MoInO4 (Cmmm)

The starting structure is a calculated one from the Alexandria database (agm002229226).

How was it computed?
r2SCAN: meta-GGA DFT (our DFT code), gave the structure
HSE06: hybrid DFT (our DFT code), relaxed for itself
PBEsol: plane-wave DFT (our DFT code), relaxed for itself

Computing times, on virtual CPUs of a shared AMD EPYC server
Method | k-points | One run
r2SCAN (our DFT code) | 8×8×11 | 1.9 min on 1 CPU
r2SCAN (VASP) | 8×8×11 | not given
PBEsol (our DFT code) | 8×8×11 | 61 s on 1 CPU
r2SCAN+rVV10 (VASP) | 8×8×11 | not given
MGGAC (VASP) | 8×8×11 | not given
HSE06 (our DFT code) | 8×8×10 | 37 s on 8 CPUs
RPA@r2SCAN (VASP) | n/a | not given
PBEsol+DMFT (w2dynamics) | 14×10×10 | not given
One run is the wall time to compute the 6-atom cell from scratch, at fixed geometry with those k-points, plus any analysis of its bands, orbitals and charges, which differs between methods. The RPA's time for a cell covers about twenty starts of its program, on the primitive cell and several k-meshes, which count as one run. DMFT's k-points and times are for primitive cells, which can have fewer atoms, and one run covers its bands and all the iterations of its loop.

Bulk MoInO4 was computed with parallel spins. At its relaxed geometry under PBEsol, the lower of two antiparallel starts ends within 15 meV per magnetic atom, so the true order is left open.

Where are the atoms?
The crystal is orthorhombic, Cmmm (No. 65), with a = 6.650 Å, b = 6.785 Å, c = 3.201 Å. Its sites are O 4h (0.216, 0, 1/2), 4i (0, 0.317, 0); Mo 2c (0, 1/2, 1/2); In 2a (0, 0, 0). In has 6 O at 2.15 Å; Mo has 6 O at 1.89 to 2.03 Å.

What is known of its stability?
At 0 K, r2SCAN finds it unstable, with imaginary vibration at the zone centre (down to 57i cm⁻¹), though local-orbital LDA in the program CP2K finds no imaginary vibration at the zone centre. The RPA's numerical error is about 5 meV per atom in a crystal with a clear gap and 15 in one without (40 in a magnetic metal), or at times three times that, so it doesn't resolve smaller differences. In RPA@r2SCAN (VASP), at the r2SCAN geometry, this crystal's formation energy from the elements is −1.852 eV/atom.

What does the calculation predict?
Property | Method and value
Band gap (eV) | r2SCAN gives 0.67, HSE06 gives 1.95, PBEsol gives 0.00
Formation energy (eV/atom) | r2SCAN gives −1.960, HSE06 gives −1.765, PBEsol gives −1.773
Spin moment per atom (μB) | r2SCAN gives 0.17, HSE06 gives 0.17, PBEsol gives 0.17
Volume per atom (Å³) | r2SCAN gives 12.03, HSE06 gives 11.92, PBEsol gives 12.00
Bulk modulus (GPa) | HSE06 gives 213, PBEsol gives 198
Harmonic-mean hole mass (m_e) | r2SCAN gives 1.46, HSE06 gives 1.41

In r2SCAN the valence edge is mainly Mo d and O p; the conduction edge is mainly Mo d. Dynamical mean-field theory (PBEsol+DMFT in w2dynamics; U = 3.7 eV and J = 0.53 eV on Mo d; a static U of 8 eV on O p) describes the paramagnet at 600 K. Such results depend on U and J, and a gap is typically 0.6 eV off. The paramagnet is an insulator, whose states are 79% Mo d just below the gap and 73% just above. It has a gap of about 0.4 eV and unscreened d moments of up to 0.9 μB.